Relaxed structures: La2AuZnSi2

One point defect at a time was put into La2AuZnSi2: Si vacancy (next to 3 Zn); La vacancy; Au vacancy. The perfect cell has 24 atoms. Its lattice was held, and the atoms relaxed.

A neutral Si vacancy (next to 3 Zn) in La2AuZnSi2 (P-6m2), 24-atom cell, relaxed in r2SCAN:
{"group": "P-6m2", "cell": {"a": 8.557, "c": 8.771}, "sites": [["Au", "1e", "2/3", "1/3", 0], ["Au", "3j", 0.1668, 0.3336, 0], ["La", "2g", 0, 0, 0.2413], ["La", "6n", 0.002, 0.501, 0.2476], ["Si", "1c", "1/3", "2/3", 0], ["Si", "3j", 0.3355, 0.1678, 0], ["Si", "3k", 0.168, 0.336, 0.5], ["Zn", "1d", "1/3", "2/3", 0.5], ["Zn", "3k", 0.3242, 0.1621, 0.5]]}

A neutral Si vacancy (next to 3 Zn) in La2AuZnSi2 (P-6m2), 24-atom cell, relaxed in PBEsol:
{"group": "P-6m2", "cell": {"a": 8.503, "c": 8.57}, "sites": [["Au", "1e", "2/3", "1/3", 0], ["Au", "3j", 0.1667, 0.3334, 0], ["La", "2g", 0, 0, 0.2426], ["La", "6n", 0.0029, 0.5014, 0.2482], ["Si", "1c", "1/3", "2/3", 0], ["Si", "3j", 0.3352, 0.1676, 0], ["Si", "3k", 0.1679, 0.3359, 0.5], ["Zn", "1d", "1/3", "2/3", 0.5], ["Zn", "3k", 0.3273, 0.1636, 0.5]]}

A neutral La vacancy in La2AuZnSi2 (P-6m2), 24-atom cell, relaxed in r2SCAN:
{"group": "P3m1", "cell": {"a": 8.557, "c": 8.771}, "sites": [["Au", "1a", 0, 0, 0.0035], ["Au", "3d", 0.0068, 0.5034, 0.0065], ["La", "1b", "1/3", "2/3", 0.7556], ["La", "3d", 0.3343, 0.1672, 0.2449], ["La", "3d", 0.3399, 0.1699, 0.7572], ["Si", "1a", 0, 0, 0.4926], ["Si", "1c", "2/3", "1/3", 0.023], ["Si", "3d", 0.165, 0.33, 0.976], ["Si", "3d", 0.502, 0.004, 0.5028], ["Zn", "1c", "2/3", "1/3", 0.509], ["Zn", "3d", 0.1698, 0.3396, 0.5024]]}

A neutral La vacancy in La2AuZnSi2 (P-6m2), 24-atom cell, relaxed in PBEsol:
{"group": "P3m1", "cell": {"a": 8.503, "c": 8.57}, "sites": [["Au", "1a", 0, 0, 0.0023], ["Au", "3d", 0.0065, 0.5033, 0.0076], ["La", "1b", "1/3", "2/3", 0.7531], ["La", "3d", 0.3332, 0.1666, 0.2462], ["La", "3d", 0.3409, 0.1704, 0.7561], ["Si", "1a", 0, 0, 0.4947], ["Si", "1c", "2/3", "1/3", 0.0256], ["Si", "3d", 0.1654, 0.3309, 0.9747], ["Si", "3d", 0.5019, 0.0037, 0.5011], ["Zn", "1c", "2/3", "1/3", 0.5077], ["Zn", "3d", 0.1692, 0.3384, 0.5044]]}

A neutral Au vacancy in La2AuZnSi2 (P-6m2), 24-atom cell, relaxed in r2SCAN:
{"group": "P-6m2", "cell": {"a": 8.557, "c": 8.771}, "sites": [["Au", "3j", 0.5002, 0.0003, 0], ["La", "2h", "1/3", "2/3", 0.2503], ["La", "6n", 0.3286, 0.1643, 0.2428], ["Si", "1b", 0, 0, 0.5], ["Si", "1e", "2/3", "1/3", 0], ["Si", "3j", 0.1692, 0.3384, 0], ["Si", "3k", 0.5011, 0.0022, 0.5], ["Zn", "1f", "2/3", "1/3", 0.5], ["Zn", "3k", 0.1661, 0.3323, 0.5]]}

A neutral Au vacancy in La2AuZnSi2 (P-6m2), 24-atom cell, relaxed in PBEsol:
{"group": "P-6m2", "cell": {"a": 8.503, "c": 8.57}, "sites": [["Au", "3j", 0.5001, 0.0002, 0], ["La", "2h", "1/3", "2/3", 0.2512], ["La", "6n", 0.3281, 0.1641, 0.2438], ["Si", "1b", 0, 0, 0.5], ["Si", "1e", "2/3", "1/3", 0], ["Si", "3j", 0.1683, 0.3367, 0], ["Si", "3k", 0.5011, 0.0023, 0.5], ["Zn", "1f", "2/3", "1/3", 0.5], ["Zn", "3k", 0.1663, 0.3326, 0.5]]}

A neutral Au vacancy in La2AuZnSi2 (P-6m2), 24-atom cell, relaxed in r2SCAN+SOC:
{"group": "P-6m2", "cell": {"a": 8.531, "c": 8.794}, "sites": [["Au", "3j", 0.1668, 0.3337, 0], ["La", "2g", 0, 0, 0.2496], ["La", "6n", 0.5021, 0.0042, 0.2426], ["Si", "1c", "1/3", "2/3", 0], ["Si", "1f", "2/3", "1/3", 0.5], ["Si", "3j", 0.3283, 0.1641, 0], ["Si", "3k", 0.1677, 0.3354, 0.5], ["Zn", "1d", "1/3", "2/3", 0.5], ["Zn", "3k", 0.3343, 0.1672, 0.5]]}
